NbRuPtAl (P4mm)

The starting structure is that of RuAl (Pm-3m), with half of the Al replaced by Nb and half of the Ru replaced by Pt in one ordered arrangement.

How was it computed?
The geometry is from PBE (GPAW, 550 eV cutoff) under symmetry constraints. Values from SCAN (VASP) follow a separate relaxation.

Computing times, on virtual CPUs of a shared server
Method | k-points | One run
PBE (GPAW) | 12×12×5 | 1.9 min on 2 CPUs
SCAN (VASP) | 12×12×5 | not given
One run is the wall time to compute the 4-atom cell from scratch, at fixed geometry with those k-points, plus any analysis of its bands, orbitals and charges, which differs between methods.

The plasma energy is the unscreened one, from the bands' slopes on the Fermi surface, which was sampled on a fine grid of its own, and not on the k-mesh. It is not the plasmon's energy, which is shifted by transitions between bands. Among metals that have been measured, Drude fits to optical data mostly come within 10% of such values for simple and noble metals. They are up to about 40% lower for transition metals and their compounds, and lower still for strongly correlated ones. The mean over directions is a root mean square. Spin-orbit coupling can matter with Pt: in tests on metals with 5d elements, it lowered the plasma energy by 5% typically and 17% at most. The product ρλ of resistivity and mean free path follows from the Fermi surface alone, which was sampled on a fine grid of its own, and not on the k-mesh. It assumes one mean free path λ for all electrons, and gives neither ρ nor λ by itself. The smaller it is, the less resistivity a thin film's or wire's surfaces add. As a guide to real films it is rough: among metals that have been measured, fits to resistivity against thickness match it for some, and are larger for most, at times tenfold. The mean over directions is a harmonic one. Spin-orbit coupling can matter with Pt: in tests on W and Pt, it raised ρλ by 10 to 25%.

Where are the atoms?
data_NbRuPtAl
_symmetry_space_group_name_H-M 'P4mm'
_symmetry_Int_Tables_number 99
_cell_length_a 2.938
_cell_length_b 2.938
_cell_length_c 7.028
_cell_angle_alpha 90
_cell_angle_beta 90
_cell_angle_gamma 90
loop_
_atom_site_label
_atom_site_fract_x
_atom_site_fract_y
_atom_site_fract_z
Al1 0 0 0.9855
Nb1 0 0 0.519
Ru1 0.5 0.5 0.7695
Pt1 0.5 0.5 0.226

What does the calculation predict?
Method | Formation energy (eV/atom) | Volume per atom (Å³) | Drude plasma energy (mean over directions), in eV | Resistivity times mean free path, ρλ (mean over directions), in 10⁻¹⁶ Ω m²
PBE | −0.638 | 15.16 | 4.86 | 9.27
SCAN | −0.822 | 14.60 | n/a | n/a

It has no band gap in PBE, and the states at the Fermi level are mainly Nb d and Ru d. The machine-learned potential SevenNet-l3i5 has no result, as it relaxes the crystal to another structure.